Relaxed structures: TiNbRu3Al

In TiNbRu3Al, every Al atom was replaced by Ga or Ag. Each began in the structure of TiNbRu3Al, and the atoms and the lattice relaxed within its symmetry.

TiNbRu3Al (Amm2), relaxed in HISS (our DFT code):
{"group": "Amm2", "cell": {"a": 3.078, "b": 4.304, "c": 12.912}, "sites": [["Al", "2a", 0, 0, 0.6686], ["Nb", "2a", 0, 0, 0.0037], ["Ru", "2b", 0.5, 0, 0.1672], ["Ru", "2b", 0.5, 0, 0.4981], ["Ru", "2b", 0.5, 0, 0.8348], ["Ti", "2a", 0, 0, 0.3275]]}

TiNbRu3Al (Amm2), relaxed in optB88-vdW (CP2K):
{"group": "Amm2", "cell": {"a": 3.114, "b": 4.345, "c": 13.061}, "sites": [["Al", "2a", 0, 0, 0.6681], ["Nb", "2a", 0, 0, 0.0035], ["Ru", "2b", 0.5, 0, 0.1684], ["Ru", "2b", 0.5, 0, 0.4986], ["Ru", "2b", 0.5, 0, 0.8334], ["Ti", "2a", 0, 0, 0.3279]]}

TiNbRu3Ga (Amm2), relaxed in PBEsol (our DFT code):
{"group": "Amm2", "cell": {"a": 3.101, "b": 4.284, "c": 12.934}, "sites": [["Ga", "2a", 0, 0, 0.668], ["Nb", "2a", 0, 0, 0.0037], ["Ru", "2b", 0.5, 0, 0.1682], ["Ru", "2b", 0.5, 0, 0.4979], ["Ru", "2b", 0.5, 0, 0.8343], ["Ti", "2a", 0, 0, 0.3279]]}

TiNbRu3Ga (Amm2), relaxed in HSE06 (our DFT code):
{"group": "Amm2", "cell": {"a": 3.104, "b": 4.304, "c": 12.953}, "sites": [["Ga", "2a", 0, 0, 0.6685], ["Nb", "2a", 0, 0, 0.0039], ["Ru", "2b", 0.5, 0, 0.1673], ["Ru", "2b", 0.5, 0, 0.497], ["Ru", "2b", 0.5, 0, 0.8357], ["Ti", "2a", 0, 0, 0.3276]]}

TiNbRu3Ga (Amm2), relaxed in HISS (our DFT code):
{"group": "Amm2", "cell": {"a": 3.093, "b": 4.296, "c": 12.91}, "sites": [["Ga", "2a", 0, 0, 0.6686], ["Nb", "2a", 0, 0, 0.004], ["Ru", "2b", 0.5, 0, 0.1672], ["Ru", "2b", 0.5, 0, 0.497], ["Ru", "2b", 0.5, 0, 0.8357], ["Ti", "2a", 0, 0, 0.3275]]}

TiNbRu3Ag (Amm2), relaxed in PBEsol (our DFT code):
{"group": "Amm2", "cell": {"a": 3.165, "b": 4.339, "c": 12.897}, "sites": [["Ag", "2a", 0, 0, 0.6654], ["Nb", "2a", 0, 0, 0.0068], ["Ru", "2b", 0.5, 0, 0.1711], ["Ru", "2b", 0.5, 0, 0.4899], ["Ru", "2b", 0.5, 0, 0.8399], ["Ti", "2a", 0, 0, 0.3268]]}

TiNbRu3Ag (Amm2), relaxed in HSE06 (our DFT code):
{"group": "Amm2", "cell": {"a": 3.145, "b": 4.383, "c": 12.945}, "sites": [["Ag", "2a", 0, 0, 0.6657], ["Nb", "2a", 0, 0, 0.0059], ["Ru", "2b", 0.5, 0, 0.1706], ["Ru", "2b", 0.5, 0, 0.4893], ["Ru", "2b", 0.5, 0, 0.8412], ["Ti", "2a", 0, 0, 0.3273]]}

TiNbRu3Ag (Amm2), relaxed in HISS (our DFT code):
{"group": "Amm2", "cell": {"a": 3.132, "b": 4.375, "c": 12.922}, "sites": [["Ag", "2a", 0, 0, 0.6659], ["Nb", "2a", 0, 0, 0.0054], ["Ru", "2b", 0.5, 0, 0.1704], ["Ru", "2b", 0.5, 0, 0.4895], ["Ru", "2b", 0.5, 0, 0.8413], ["Ti", "2a", 0, 0, 0.3275]]}

TiNbRu3Ag (Amm2), relaxed in optB88-vdW (CP2K):
{"group": "Amm2", "cell": {"a": 3.185, "b": 4.429, "c": 13.08}, "sites": [["Ag", "2a", 0, 0, 0.6652], ["Nb", "2a", 0, 0, 0.0063], ["Ru", "2b", 0.5, 0, 0.1716], ["Ru", "2b", 0.5, 0, 0.4881], ["Ru", "2b", 0.5, 0, 0.8412], ["Ti", "2a", 0, 0, 0.3274]]}
